Relaxed structures: In2BrI

Films of In2BrI with (010) faces were cut to different thicknesses. Each has the bulk's composition, and bare surfaces. Indices refer to the conventional cell of the ordered crystal (Amm2). The in-plane lattice was held at the bulk's, and all atoms relaxed.

In2BrI (Amm2), relaxed in PBEsol (GPAW):
{"group": "Amm2", "cell": {"a": 4.586, "b": 4.638, "c": 12.166}, "sites": [["Br", "2a", 0, 0, 0.8506], ["I", "2b", 0.5, 0, 0.1439], ["In", "2a", 0, 0, 0.6031], ["In", "2b", 0.5, 0, 0.4024]]}

The (010) surface of In2BrI (Amm2), 4.6 Å film, relaxed in PBEsol (GPAW):
8
Lattice="12.1639 0 0 0 4.5855 0 0 0 15.3193" pbc="T T F"
I 7.871 2.293 6.18
Br 4.194 0 6.516
In 1.289 0 7.025
In 10.975 2.293 7.03
In 7.371 0 8.294
In 4.893 2.293 8.29
Br 10.276 0 8.803
I 1.789 2.293 9.14

The (010) surface of In2BrI (Amm2), 7.0 Å film, relaxed in PBEsol (GPAW):
12
Lattice="12.1639 0 0 0 4.5855 0 0 0 17.6386" pbc="T T F"
In 1.385 0 6.528
I 7.948 2.293 6.511
Br 4.12 0 6.711
In 10.892 2.293 6.719
In 7.255 0 8.819
Br 10.546 0 8.819
I 1.598 2.293 8.819
In 4.897 2.293 8.819
Br 4.12 0 10.927
In 10.892 2.293 10.919
In 1.385 0 11.111
I 7.948 2.293 11.128

The (010) surface of In2BrI (Amm2), 9.3 Å film, relaxed in PBEsol (GPAW):
16
Lattice="12.1639 0 0 0 4.5855 0 0 0 19.9579" pbc="T T F"
I 7.988 2.293 6.19
Br 4.109 0 6.557
In 1.275 0 6.849
In 10.967 2.293 6.985
In 7.314 0 8.322
In 4.892 2.293 8.439
Br 10.394 0 8.875
I 1.717 2.293 9.046
I 7.799 2.293 10.912
Br 4.312 0 11.083
In 10.974 2.293 11.519
In 1.232 0 11.636
In 4.885 2.293 12.973
In 7.357 0 13.109
Br 10.191 0 13.401
I 1.906 2.293 13.768
